Relaxed structures: Rh6CoCuGa8

In Rh6CoCuGa8, every Co atom was replaced by Mn, Fe or Ni. Each began in the structure of Rh6CoCuGa8, and the atoms and the lattice relaxed within its symmetry.

Rh6CoCuGa8 (I4/mmm), spin-polarized, relaxed in PBEsol (VASP):
{"group": "I4/mmm", "cell": {"a": 4.208, "c": 23.791}, "sites": [["Co", "2b", 0, 0, 0.5], ["Cu", "2a", 0, 0, 0], ["Ga", "8g", 0, 0.5, 0.0585], ["Ga", "8g", 0, 0.5, 0.1861], ["Rh", "4e", 0, 0, 0.1239], ["Rh", "4e", 0, 0, 0.2511], ["Rh", "4e", 0, 0, 0.3784]]}
